Computed properties of CsAuO2 (C2/m)

This crystal was built from NaAuO2 (C2/m) by replacing Na by Cs.

The geometry is from HSE06 (VASP, 520 eV cutoff) under symmetry constraints. Single-point runs followed with mBJ (VASP). Values from r2SCAN (VASP) and the machine-learned potential SevenNet-0+D3(BJ) follow a separate relaxation.

Computing times, on virtual CPUs of a shared Intel Xeon server
Method | k-points | One run
HSE06 (VASP) | 5×5×3 | 5.9 min on 6 CPUs
r2SCAN (VASP) | 10×10×5 | 4.6 min on 1 CPU
mBJ (VASP) | 10×10×5 | 4.7 min on 1 CPU
HLE17 (VASP) | 10×10×5 | 11 min on 1 CPU
r2SCAN0 (VASP) | 5×5×3 | 4.5 min on 6 CPUs
HSE06+BSE (VASP) | 10×10×5 | 47 min on 16 CPUs
SevenNet-0+D3(BJ) | n/a | under 1 s on 1 CPU
One run is the wall time to compute the 4-atom cell from scratch, at fixed geometry with those k-points, plus any analysis of its bands, orbitals and charges, which differs between methods. Semilocal runs correct the energies, forces and stresses of HSE06 (VASP) for a coarse k-mesh, and a single run's time leaves them out. The time of a method with +BSE in its name includes its semilocal bands and screening, but not the run whose gap it borrows.

The cell's proportions changed by 25% as it relaxed. A machine-learned potential finds that this structure, once disturbed, distorts and gains at least 115 meV per atom. The HSE06 k-mesh is coarse, which can put its gap about 0.05 eV off.

The crystal is monoclinic (C2/m). Its primitive cell in JSON:
{"lattice_angstrom": [[4.3687, -1.5843, -0.1146], [4.3687, 1.5843, -0.1146], [-4.0425, 0.0, 6.1935]], "species": ["O", "O", "Cs", "Au"], "fractional": [[0.428, 0.428, 0.2961], [0.572, 0.572, 0.7039], [0.0, 0.0, 0.0], [0.0, 0.0, 0.5]]}

Au has 4 O at 2.03 Å.

Property | HSE06 | r2SCAN | SevenNet-0+D3(BJ) | mBJ
Band gap (eV) | 2.73 | 1.28 | n/a | 2.06
Formation energy (eV/atom) | −0.624 | −0.812 | −0.722 | n/a
Volume per atom (Å³) | 21.07 | 20.76 | 21.15 | n/a
Harmonic-mean hole mass (m_e) | n/a | 1.41 | n/a | 1.66
Highest TO phonon at Γ (cm⁻¹) | n/a | n/a | 552 | n/a

In HSE06 the gap is indirect. r2SCAN0 typically makes a semiconductor's gap 0.7 eV too wide. The hybrid r2SCAN0 in the program VASP disagrees on the band gap, giving 3.73 eV. Excitons were added by the Bethe-Salpeter equation (HSE06+BSE, in VASP), on r2SCAN bands moved rigidly to the gap of HSE06. In tests, such excitons' binding energies lay 10 to 90% above those of published calculations. The ions are held still. In a polar crystal their screening weakens the real binding, at times severalfold if it is well under 1 eV. In HSE06+BSE, the lowest direct exciton's binding energy is 1.74 eV. The binding energy counts from the smallest direct gap, and that exciton is dark or weak.

At 0 K, PBEsol in the program Quantum ESPRESSO finds almost no stiffness against one strain.